Relaxed structures: VMo2TaS8

In VMo2TaS8, one Mo atom in 4 (site 2 of 2) was replaced by Nb, In or W. All runs used one cell of 24 atoms, in which the atoms and the lattice relaxed.

VMo2TaS8 (Pmm2), relaxed in r2SCAN+rVV10:
{"group": "Pmm2", "cell": {"a": 3.218, "b": 12.187, "c": 5.584}, "sites": [["Mo", "1b", 0, 0.5, 0.3358], ["Mo", "1c", 0.5, 0, 0.164], ["S", "2g", 0, 0.123, 0.3382], ["S", "2g", 0, 0.3712, 0.6645], ["S", "2h", 0.5, 0.1213, 0.8258], ["S", "2h", 0.5, 0.3731, 0.1714], ["Ta", "1d", 0.5, 0.5, 0.8311], ["V", "1a", 0, 0, 0.6693]]}

Nb substituting for Mo (site 2 of 2) in VMo2TaS8 (Pmm2), 1 in 4, relaxed in r2SCAN+rVV10:
{"group": "Amm2", "cell": {"a": 12.209, "b": 6.477, "c": 11.234}, "sites": [["Mo", "2b", 0.5, 0, 0.8356], ["Mo", "4d", 0, 0.25, 0.4186], ["Nb", "2b", 0.5, 0, 0.3311], ["S", "4c", 0.1222, 0, 0.3316], ["S", "4c", 0.1223, 0, 0.8315], ["S", "4c", 0.3693, 0, 0.1652], ["S", "4c", 0.3747, 0, 0.6675], ["S", "8f", 0.1206, 0.2499, 0.5877], ["S", "8f", 0.3713, 0.2482, 0.915], ["Ta", "4e", 0.5, 0.2436, 0.0811], ["V", "2a", 0, 0, 0.1659], ["V", "2a", 0, 0, 0.666]]}

Nb substituting for Mo (site 2 of 2) in VMo2TaS8 (Pmm2), 1 in 4, relaxed in rVV10:
{"group": "Amm2", "cell": {"a": 12.218, "b": 6.552, "c": 11.368}, "sites": [["Mo", "2b", 0.5, 0, 0.8355], ["Mo", "4d", 0, 0.25, 0.4178], ["Nb", "2b", 0.5, 0, 0.3323], ["S", "4c", 0.1239, 0, 0.3309], ["S", "4c", 0.124, 0, 0.8309], ["S", "4c", 0.3682, 0, 0.1658], ["S", "4c", 0.3723, 0, 0.6681], ["S", "8f", 0.1221, 0.2499, 0.587], ["S", "8f", 0.3696, 0.2478, 0.9156], ["Ta", "4e", 0.5, 0.2454, 0.0818], ["V", "2a", 0, 0, 0.1657], ["V", "2a", 0, 0, 0.6657]]}

In substituting for Mo (site 2 of 2) in VMo2TaS8 (Pmm2), 1 in 4, relaxed in r2SCAN+rVV10:
{"group": "Amm2", "cell": {"a": 12.212, "b": 6.579, "c": 11.302}, "sites": [["In", "2b", 0.5, 0, 0.3352], ["Mo", "2b", 0.5, 0, 0.8398], ["Mo", "4d", 0, 0.25, 0.9179], ["S", "4c", 0.1212, 0, 0.8312], ["S", "4c", 0.1213, 0, 0.3312], ["S", "4c", 0.3666, 0, 0.1598], ["S", "4c", 0.376, 0, 0.6683], ["S", "8f", 0.1197, 0.2498, 0.5871], ["S", "8f", 0.367, 0.2334, 0.9183], ["Ta", "4e", 0.5, 0.2395, 0.0777], ["V", "2a", 0, 0, 0.1655], ["V", "2a", 0, 0, 0.6654]]}

In substituting for Mo (site 2 of 2) in VMo2TaS8 (Pmm2), 1 in 4, relaxed in rVV10:
{"group": "Amm2", "cell": {"a": 12.196, "b": 6.675, "c": 11.431}, "sites": [["In", "2b", 0.5, 0, 0.6637], ["Mo", "2b", 0.5, 0, 0.1607], ["Mo", "4d", 0, 0.25, 0.5825], ["S", "4c", 0.123, 0, 0.1691], ["S", "4c", 0.1232, 0, 0.6689], ["S", "4c", 0.365, 0, 0.8401], ["S", "4c", 0.374, 0, 0.332], ["S", "8f", 0.1214, 0.2498, 0.4131], ["S", "8f", 0.3647, 0.2319, 0.0813], ["Ta", "4e", 0.5, 0.2408, 0.9219], ["V", "2a", 0, 0, 0.3346], ["V", "2a", 0, 0, 0.8345]]}

W substituting for Mo (site 2 of 2) in VMo2TaS8 (Pmm2), 1 in 4, relaxed in r2SCAN+rVV10:
{"group": "Amm2", "cell": {"a": 12.197, "b": 6.435, "c": 11.17}, "sites": [["Mo", "2b", 0.5, 0, 0.8314], ["Mo", "4d", 0, 0.25, 0.4183], ["S", "4c", 0.1229, 0, 0.3311], ["S", "4c", 0.1229, 0, 0.8311], ["S", "4c", 0.371, 0, 0.1678], ["S", "4c", 0.3711, 0, 0.6674], ["S", "8f", 0.1212, 0.25, 0.0873], ["S", "8f", 0.3733, 0.249, 0.414], ["Ta", "4e", 0.5, 0.2499, 0.5846], ["V", "2a", 0, 0, 0.1657], ["V", "2a", 0, 0, 0.6657], ["W", "2b", 0.5, 0, 0.3313]]}

W substituting for Mo (site 2 of 2) in VMo2TaS8 (Pmm2), 1 in 4, relaxed in rVV10:
{"group": "Amm2", "cell": {"a": 12.226, "b": 6.513, "c": 11.306}, "sites": [["Mo", "2b", 0.5, 0, 0.8321], ["Mo", "4d", 0, 0.25, 0.4175], ["S", "4c", 0.1244, 0, 0.3305], ["S", "4c", 0.1244, 0, 0.8305], ["S", "4c", 0.3694, 0, 0.668], ["S", "4c", 0.3699, 0, 0.1685], ["S", "8f", 0.1225, 0.25, 0.0867], ["S", "8f", 0.3715, 0.2494, 0.4146], ["Ta", "4e", 0.5, 0.2491, 0.5847], ["V", "2a", 0, 0, 0.1654], ["V", "2a", 0, 0, 0.6654], ["W", "2b", 0.5, 0, 0.3327]]}
